Crystal record: Tl2TiBr6 (C2/m)

Tl2TiBr6 was derived from Tl2ZrBr6 (C2/m) by replacing Zr by Ti.

Our DFT code relaxed the cell in HSE06, with our DFT code's soft PAW datasets, plane waves to 420 eV, Gaussian smearing of 0.02 eV. A copy was also relaxed with r2SCAN (our DFT code) and the machine-learned potential PET-MAD-S 1.6.

Computing times, on virtual CPUs of a shared Intel Xeon server
Method | k-points | One run
HSE06 (our DFT code) | 5×5×4 | 2.3 min on 4 CPUs
r2SCAN (our DFT code) | 5×5×4 | 2.1 min on 1 CPU
MVS (VASP) | 5×5×4 | not given
GLLB-SC (GPAW) | 5×5×4 | not given
M05-2X (VASP) | 3×3×3 | not given
PET-MAD-S 1.6 | n/a | under 1 s on 1 CPU
One run is the wall time to compute the 9-atom cell from scratch, at fixed geometry with those k-points, plus any analysis of its bands, orbitals and charges, which differs between methods.

Spin-orbit coupling is left out of the properties listed below, though the crystal holds Tl. The formation energy's elemental references include the Br2 molecule.

The crystal is monoclinic (C2/m). Its primitive cell in JSON:
{"lattice_angstrom": [[6.4148, -3.7113, -0.0424], [6.4148, 3.7113, -0.0424], [-4.4021, 0.0, 6.2323]], "species": ["Br", "Br", "Br", "Br", "Br", "Br", "Ti", "Tl", "Tl"], "fractional": [[0.2349, 0.2349, 0.2941], [0.7651, 0.7651, 0.7059], [0.7949, 0.2714, 0.8038], [0.2051, 0.7286, 0.1962], [0.7286, 0.2051, 0.1962], [0.2714, 0.7949, 0.8038], [0.0, 0.0, 0.0], [0.2483, 0.2483, 0.7565], [0.7517, 0.7517, 0.2435]]}

At 0 K, HSE06 finds a vibration that is very soft or unstable, though r2SCAN finds no imaginary vibration at the zone centre.

Property | HSE06 | r2SCAN | PET-MAD-S 1.6
Band gap (eV) | 2.55 | 1.64 | n/a
Formation energy (eV/atom) | −1.236 | −1.351 | −1.364
Volume per atom (Å³) | 32.82 | 31.25 | 31.10
Harmonic-mean electron mass (m_e) | n/a | 1.851 | n/a

In HSE06 the gap is indirect. M05-2X typically makes a semiconductor's gap 2.1 eV too wide. The hybrid M05-2X in the program VASP disagrees on the band gap, giving 5.34 eV.